Relaxed structures: W2Re2Se7Te

A uniaxial stress strained W2Re2Se7Te along [100]. Positive strain is tensile. Indices refer to the conventional cell of the ordered crystal (Pm). The atoms and the rest of the lattice relaxed, so that the only stress is the imposed one.

W2Re2Se7Te (Pm), -1.5% uniaxial strain along [100], relaxed in PBE+D3(BJ) (VASP):
{"group": "Pm", "cell": {"a": 5.727, "b": 3.252, "c": 13.017, "beta": 90.25}, "sites": [["Re", "1a", 0.8849, 0, 0.2446], ["Re", "1b", 0.2836, 0.5, 0.2448], ["Se", "1a", 0.1696, 0, 0.3888], ["Se", "1a", 0.1742, 0, 0.1032], ["Se", "1a", 0.8348, 0, 0.6214], ["Se", "1a", 0.8361, 0, 0.8815], ["Se", "1b", 0.3345, 0.5, 0.622], ["Se", "1b", 0.3382, 0.5, 0.8806], ["Se", "1b", 0.6537, 0.5, 0.1333], ["Te", "1b", 0.6543, 0.5, 0.3771], ["W", "1a", 0.1673, 0, 0.7516], ["W", "1b", 0.6687, 0.5, 0.7512]]}

W2Re2Se7Te (Pm), +1.5% uniaxial strain along [100], relaxed in PBE+D3(BJ) (VASP):
{"group": "Pm", "cell": {"a": 5.902, "b": 3.229, "c": 12.923, "beta": 90.28}, "sites": [["Re", "1a", 0.8859, 0, 0.2449], ["Re", "1b", 0.2815, 0.5, 0.2453], ["Se", "1a", 0.1648, 0, 0.3888], ["Se", "1a", 0.1693, 0, 0.1035], ["Se", "1a", 0.8387, 0, 0.6213], ["Se", "1a", 0.8401, 0, 0.881], ["Se", "1b", 0.3384, 0.5, 0.622], ["Se", "1b", 0.3424, 0.5, 0.8802], ["Se", "1b", 0.6494, 0.5, 0.1353], ["Te", "1b", 0.6502, 0.5, 0.3752], ["W", "1a", 0.1691, 0, 0.7514], ["W", "1b", 0.6703, 0.5, 0.7509]]}

W2Re2Se7Te (Pm), +3% uniaxial strain along [100], relaxed in PBE+D3(BJ) (VASP):
{"group": "Pm", "cell": {"a": 5.989, "b": 3.221, "c": 12.869, "beta": 90.3}, "sites": [["Re", "1a", 0.8855, 0, 0.2449], ["Re", "1b", 0.2809, 0.5, 0.2456], ["Se", "1a", 0.1627, 0, 0.3887], ["Se", "1a", 0.1671, 0, 0.1037], ["Se", "1a", 0.8404, 0, 0.6214], ["Se", "1a", 0.8419, 0, 0.8809], ["Se", "1b", 0.3401, 0.5, 0.6221], ["Se", "1b", 0.3442, 0.5, 0.8801], ["Se", "1b", 0.6477, 0.5, 0.136], ["Te", "1b", 0.6485, 0.5, 0.3746], ["W", "1a", 0.1699, 0, 0.7513], ["W", "1b", 0.6711, 0.5, 0.7508]]}

W2Re2Se7Te (Pm), +3% uniaxial strain along [100], other dimensions held, relaxed in PBE+D3(BJ) (VASP):
{"group": "Pm", "cell": {"a": 5.989, "b": 3.239, "c": 12.973, "beta": 90.28}, "sites": [["Re", "1a", 0.8857, 0, 0.2451], ["Re", "1b", 0.2807, 0.5, 0.2457], ["Se", "1a", 0.1632, 0, 0.3875], ["Se", "1a", 0.1679, 0, 0.105], ["Se", "1a", 0.8399, 0, 0.6225], ["Se", "1a", 0.8414, 0, 0.8796], ["Se", "1b", 0.3396, 0.5, 0.6231], ["Se", "1b", 0.3434, 0.5, 0.8789], ["Se", "1b", 0.6483, 0.5, 0.1371], ["Te", "1b", 0.649, 0.5, 0.3736], ["W", "1a", 0.1698, 0, 0.7512], ["W", "1b", 0.6709, 0.5, 0.7508]]}
